Relaxed structures: LaPdAuIn

In LaPdAuIn, one Au atom in 8 was replaced by Li, Ni or Cd. All runs used one cell of 32 atoms, in which the atoms and the lattice relaxed.

LaPdAuIn (R3m), relaxed in PBEsol:
{"group": "R3m", "cell": {"a": 4.72, "c": 13.88}, "sites": [["Au", "3a", 0, 0, 0.7776], ["In", "3a", 0, 0, 0.5172], ["La", "3a", 0, 0, 0.0002], ["Pd", "3a", 0, 0, 0.2106]]}

LaPdAuIn (R3m), relaxed in HSE06:
{"group": "R3m", "cell": {"a": 4.774, "c": 14.087}, "sites": [["Au", "3a", 0, 0, 0.7791], ["In", "3a", 0, 0, 0.5175], ["La", "3a", 0, 0, 0.0002], ["Pd", "3a", 0, 0, 0.2087]]}

Li substituting for Au in LaPdAuIn (R3m), 1 in 8, relaxed in r2SCAN:
{"group": "R3m", "cell": {"a": 9.521, "c": 28.315}, "sites": [["Au", "3a", 0, 0, 0.3857], ["Au", "9b", 0.0004, 0.5002, 0.8915], ["Au", "9b", 0.0007, 0.5004, 0.3895], ["In", "3a", 0, 0, 0.2659], ["In", "3a", 0, 0, 0.768], ["In", "9b", 0.1676, 0.3351, 0.5906], ["In", "9b", 0.1691, 0.3381, 0.0892], ["La", "3a", 0, 0, 0.499], ["La", "3a", 0, 0, 0.9989], ["La", "9b", 0.1715, 0.343, 0.3348], ["La", "9b", 0.1766, 0.3533, 0.8327], ["Li", "3a", 0, 0, 0.8884], ["Pd", "3a", 0, 0, 0.1027], ["Pd", "3a", 0, 0, 0.603], ["Pd", "9b", 0.0003, 0.5001, 0.1071], ["Pd", "9b", 0.008, 0.504, 0.6013]]}

Li substituting for Au in LaPdAuIn (R3m), 1 in 8, relaxed in PBEsol:
{"group": "R3m", "cell": {"a": 9.451, "c": 27.581}, "sites": [["Au", "3a", 0, 0, 0.3834], ["Au", "9b", 0.0001, 0.5, 0.3898], ["Au", "9b", 0.0012, 0.5006, 0.8915], ["In", "3a", 0, 0, 0.2674], ["In", "3a", 0, 0, 0.7652], ["In", "9b", 0.1686, 0.3373, 0.5866], ["In", "9b", 0.17, 0.34, 0.0873], ["La", "3a", 0, 0, 0.4986], ["La", "3a", 0, 0, 0.9975], ["La", "9b", 0.1735, 0.347, 0.3352], ["La", "9b", 0.1779, 0.3558, 0.8331], ["Li", "3a", 0, 0, 0.884], ["Pd", "3a", 0, 0, 0.1026], ["Pd", "3a", 0, 0, 0.6039], ["Pd", "9b", 0.0068, 0.5034, 0.6046], ["Pd", "9b", 0.1669, 0.3338, 0.445]]}

Li substituting for Au in LaPdAuIn (R3m), 1 in 8, relaxed in HSE06:
{"group": "R3m", "cell": {"a": 9.563, "c": 28.054}, "sites": [["Au", "3a", 0, 0, 0.3861], ["Au", "9b", 0.0003, 0.5002, 0.8916], ["Au", "9b", 0.0004, 0.5002, 0.3898], ["In", "3a", 0, 0, 0.2645], ["In", "3a", 0, 0, 0.7651], ["In", "9b", 0.1677, 0.3353, 0.5895], ["In", "9b", 0.169, 0.3379, 0.0886], ["La", "3a", 0, 0, 0.4991], ["La", "3a", 0, 0, 0.9985], ["La", "9b", 0.1711, 0.3423, 0.3348], ["La", "9b", 0.1758, 0.3516, 0.8328], ["Li", "3a", 0, 0, 0.8877], ["Pd", "3a", 0, 0, 0.1027], ["Pd", "3a", 0, 0, 0.6034], ["Pd", "9b", 0.0074, 0.5037, 0.6027], ["Pd", "9b", 0.1667, 0.3334, 0.4417]]}

Ni substituting for Au in LaPdAuIn (R3m), 1 in 8, relaxed in r2SCAN:
{"group": "R3m", "cell": {"a": 9.47, "c": 27.883}, "sites": [["Au", "3a", 0, 0, 0.6051], ["Au", "9b", 0.0061, 0.503, 0.612], ["Au", "9b", 0.1685, 0.3371, 0.4513], ["In", "3a", 0, 0, 0.2675], ["In", "3a", 0, 0, 0.7568], ["In", "9b", 0.1676, 0.3351, 0.0762], ["In", "9b", 0.1748, 0.3497, 0.569], ["La", "3a", 0, 0, 0.4966], ["La", "3a", 0, 0, 0.9975], ["La", "9b", 0.1771, 0.3543, 0.3364], ["La", "9b", 0.1876, 0.3751, 0.8337], ["Ni", "3a", 0, 0, 0.0946], ["Pd", "3a", 0, 0, 0.3771], ["Pd", "3a", 0, 0, 0.8599], ["Pd", "9b", 0.0044, 0.5022, 0.8983], ["Pd", "9b", 0.1671, 0.3342, 0.7306]]}

Ni substituting for Au in LaPdAuIn (R3m), 1 in 8, relaxed in PBEsol:
{"group": "R3m", "cell": {"a": 9.394, "c": 27.346}, "sites": [["Au", "3a", 0, 0, 0.3954], ["Au", "9b", 0.0064, 0.5032, 0.8807], ["Au", "9b", 0.1692, 0.3383, 0.7201], ["In", "3a", 0, 0, 0.2444], ["In", "3a", 0, 0, 0.7325], ["In", "9b", 0.0034, 0.5017, 0.2574], ["In", "9b", 0.0171, 0.5085, 0.7642], ["La", "3a", 0, 0, 0.0028], ["La", "3a", 0, 0, 0.504], ["La", "9b", 0.0225, 0.5113, 0.9969], ["La", "9b", 0.0443, 0.5221, 0.4995], ["Ni", "3a", 0, 0, 0.9053], ["Pd", "3a", 0, 0, 0.1404], ["Pd", "3a", 0, 0, 0.6232], ["Pd", "9b", 0.0008, 0.5004, 0.6034], ["Pd", "9b", 0.1689, 0.3377, 0.4357]]}

Ni substituting for Au in LaPdAuIn (R3m), 1 in 8, relaxed in HSE06:
{"group": "R3m", "cell": {"a": 9.519, "c": 27.654}, "sites": [["Au", "3a", 0, 0, 0.6043], ["Au", "9b", 0.004, 0.502, 0.6124], ["Au", "9b", 0.1682, 0.3364, 0.4504], ["In", "3a", 0, 0, 0.2668], ["In", "3a", 0, 0, 0.7585], ["In", "9b", 0.0002, 0.5001, 0.7425], ["In", "9b", 0.1736, 0.3471, 0.5699], ["La", "3a", 0, 0, 0.4961], ["La", "3a", 0, 0, 0.997], ["La", "9b", 0.1772, 0.3544, 0.3361], ["La", "9b", 0.1862, 0.3725, 0.8336], ["Ni", "3a", 0, 0, 0.0943], ["Pd", "3a", 0, 0, 0.3792], ["Pd", "3a", 0, 0, 0.8644], ["Pd", "9b", 0.0004, 0.5002, 0.3968], ["Pd", "9b", 0.0048, 0.5024, 0.8974]]}

Cd substituting for Au in LaPdAuIn (R3m), 1 in 8, relaxed in r2SCAN:
{"group": "R3m", "cell": {"a": 9.533, "c": 28.528}, "sites": [["Au", "3a", 0, 0, 0.6134], ["Au", "9b", 0.0001, 0.5, 0.6109], ["Au", "9b", 0.0008, 0.5004, 0.1091], ["Cd", "3a", 0, 0, 0.115], ["In", "3a", 0, 0, 0.2296], ["In", "3a", 0, 0, 0.7325], ["In", "9b", 0.0041, 0.502, 0.2417], ["In", "9b", 0.1679, 0.3359, 0.0712], ["La", "3a", 0, 0, 0.0003], ["La", "3a", 0, 0, 0.5004], ["La", "9b", 0.0056, 0.5028, 0.9986], ["La", "9b", 0.0216, 0.5108, 0.5009], ["Pd", "3a", 0, 0, 0.3973], ["Pd", "3a", 0, 0, 0.898], ["Pd", "9b", 0.1668, 0.3336, 0.2309], ["Pd", "9b", 0.17, 0.34, 0.7339]]}

Cd substituting for Au in LaPdAuIn (R3m), 1 in 8, relaxed in PBEsol:
{"group": "R3m", "cell": {"a": 9.467, "c": 27.833}, "sites": [["Au", "3a", 0, 0, 0.6142], ["Au", "9b", 0.0005, 0.5003, 0.1093], ["Au", "9b", 0.1671, 0.3341, 0.9445], ["Cd", "3a", 0, 0, 0.1167], ["In", "3a", 0, 0, 0.2318], ["In", "3a", 0, 0, 0.7332], ["In", "9b", 0.004, 0.502, 0.2434], ["In", "9b", 0.1677, 0.3353, 0.073], ["La", "3a", 0, 0, 0.0008], ["La", "3a", 0, 0, 0.5007], ["La", "9b", 0.0068, 0.5034, 0.9985], ["La", "9b", 0.0219, 0.5109, 0.5008], ["Pd", "3a", 0, 0, 0.3961], ["Pd", "3a", 0, 0, 0.8975], ["Pd", "9b", 0.1673, 0.3347, 0.2281], ["Pd", "9b", 0.1696, 0.3391, 0.7314]]}

Cd substituting for Au in LaPdAuIn (R3m), 1 in 8, relaxed in HSE06:
{"group": "R3m", "cell": {"a": 9.575, "c": 28.286}, "sites": [["Au", "3a", 0, 0, 0.3865], ["Au", "9b", 0.0003, 0.5001, 0.3892], ["Au", "9b", 0.167, 0.334, 0.2245], ["Cd", "3a", 0, 0, 0.8841], ["In", "3a", 0, 0, 0.2669], ["In", "3a", 0, 0, 0.7688], ["In", "9b", 0.0027, 0.5013, 0.2613], ["In", "9b", 0.1686, 0.3372, 0.091], ["La", "3a", 0, 0, 0.4994], ["La", "3a", 0, 0, 0.9993], ["La", "9b", 0.1695, 0.3389, 0.3348], ["La", "9b", 0.1773, 0.3547, 0.8325], ["Pd", "3a", 0, 0, 0.1018], ["Pd", "3a", 0, 0, 0.6032], ["Pd", "9b", 0.0013, 0.5007, 0.1036], ["Pd", "9b", 0.0071, 0.5035, 0.6004]]}
